Relaxed structures: Ta2C

Superlattices of Ta2C and Mo2C were built with (0001) interfaces. Each has n planes of Ta and then n of Mo, and n was varied. Each stands free: its atoms and lattice relaxed, so the two kinds of layer share one in-plane lattice. The two pure crystals are given unstrained, in the same structure.

Ta2C (P-3m1), relaxed in rVV10 (VASP):
{"group": "P-3m1", "cell": {"a": 3.142, "c": 4.996}, "sites": [["C", "1a", 0, 0, 0], ["Ta", "2d", "1/3", "2/3", 0.2544]]}

Mo2C (P-3m1), relaxed in OFR2 (VASP):
{"group": "P-3m1", "cell": {"a": 3.045, "c": 4.634}, "sites": [["C", "1a", 0, 0, 0], ["Mo", "2d", "1/3", "2/3", 0.2523]]}

Mo2C (P-3m1), relaxed in r2SCAN+SOC (our DFT code):
{"group": "P-3m1", "cell": {"a": 3.052, "c": 4.644}, "sites": [["C", "1a", 0, 0, 0], ["Mo", "2d", "1/3", "2/3", 0.2505]]}

Mo2C (P-3m1), relaxed in HSE06 (our DFT code):
{"group": "P-3m1", "cell": {"a": 3.035, "c": 4.605}, "sites": [["C", "1a", 0, 0, 0], ["Mo", "2d", "1/3", "2/3", 0.2497]]}

Mo2C (P-3m1), relaxed in HSEsol (our DFT code):
{"group": "P-3m1", "cell": {"a": 3.019, "c": 4.583}, "sites": [["C", "1a", 0, 0, 0], ["Mo", "2d", "1/3", "2/3", 0.2501]]}

Mo2C (P-3m1), relaxed in rev-vdW-DF2 (CP2K):
{"group": "P-3m1", "cell": {"a": 3.05, "c": 4.646}, "sites": [["C", "1a", 0, 0, 0], ["Mo", "2d", "1/3", "2/3", 0.252]]}
